Relaxed structures: HfVO4

In HfVO4, every O atom was replaced by S or Se. Each began in the structure of HfVO4, and the atoms and the lattice relaxed within its symmetry.

HfVS4 (Pc), spin-polarized, relaxed in PBEsol (VASP):
{"group": "Pc", "cell": {"a": 6.023, "b": 5.652, "c": 6.429, "beta": 99.16}, "sites": [["Hf", "2a", 0.3036, 0.2014, 0.6876], ["S", "2a", 0.0408, 0.0188, 0.9061], ["S", "2a", 0.4053, 0.4169, 0.3648], ["S", "2a", 0.5773, 0.0592, 0.031], ["S", "2a", 0.9069, 0.4758, 0.6432], ["V", "2a", 0.7661, 0.2619, 0.3673]]}

HfVSe4 (Pc), spin-polarized, relaxed in PBEsol (VASP):
{"group": "Pc", "cell": {"a": 6.263, "b": 6.253, "c": 6.606, "beta": 95.16}, "sites": [["Hf", "2a", 0.3038, 0.2069, 0.6885], ["Se", "2a", 0.0591, 0.0497, 0.3637], ["Se", "2a", 0.4087, 0.4405, 0.38], ["Se", "2a", 0.5734, 0.066, 0.0251], ["Se", "2a", 0.9068, 0.4336, 0.6707], ["V", "2a", 0.7483, 0.2678, 0.372]]}
